Crystal record: Ru4IrCu3Al6 (Amm2)

The starting structure is that of RuAl (Pm-3m), with 3/7 of the Ru replaced by Cu and 1/7 of the Al replaced by Ir in one ordered arrangement.

Structure relaxed by r2SCAN in our DFT code. Relaxed separately: PBEsol (our DFT code) and the machine-learned potential PET-OMAD-S.

Computing times, on virtual CPUs of a shared Intel Xeon (Granite Rapids) server
Method | k-points | One run
r2SCAN (our DFT code) | 11×8×8 | 2.4 min on 16 CPUs
r2SCAN (VASP) | 11×8×8 | not given
PBEsol (our DFT code) | 11×8×8 | 2.6 min on 8 CPUs
r2SCAN+SOC (our DFT code) | 11×8×8 | 17 min on 16 CPUs
PET-OMAD-S | n/a | under 1 s on 1 CPU
One run is the wall time to compute the 14-atom cell from scratch, at fixed geometry with those k-points, plus any analysis of its bands, orbitals and charges, which differs between methods.

The density of states is a broadened average over interpolated bands, and can be 20% or more from the value at the Fermi level itself.

The crystal is orthorhombic (Amm2). Its primitive cell in POSCAR format:
Ru4IrCu3Al6
1.0
-3.0143 0 0
0 4.1241 0
0 -2.0621 -14.785
Al Cu Ru Ir
6 3 4 1
Direct
0 0.0024 0.0049
0 0.4311 0.8622
0 0.8504 0.7007
0 0.7101 0.4202
0 0.1421 0.2842
0 0.571 0.142
0.5 0.9253 0.8507
0.5 0.3657 0.7314
0.5 0.7796 0.5592
0.5 0.2192 0.4383
0.5 0.6427 0.2854
0.5 0.0709 0.1417
0.5 0.4961 0.9922
0 0.2935 0.5869

Formation energy (eV/atom): r2SCAN gives −0.509, PBEsol gives −0.449, PET-OMAD-S gives −0.451
Bulk modulus (GPa): PET-OMAD-S gives 181
Density of states within 0.4 eV of E_F (states/eV per atom): r2SCAN gives 0.45, PBEsol gives 0.50

At 0 K, PET-OMAD-S finds no imaginary vibration in a supercell of 56 atoms.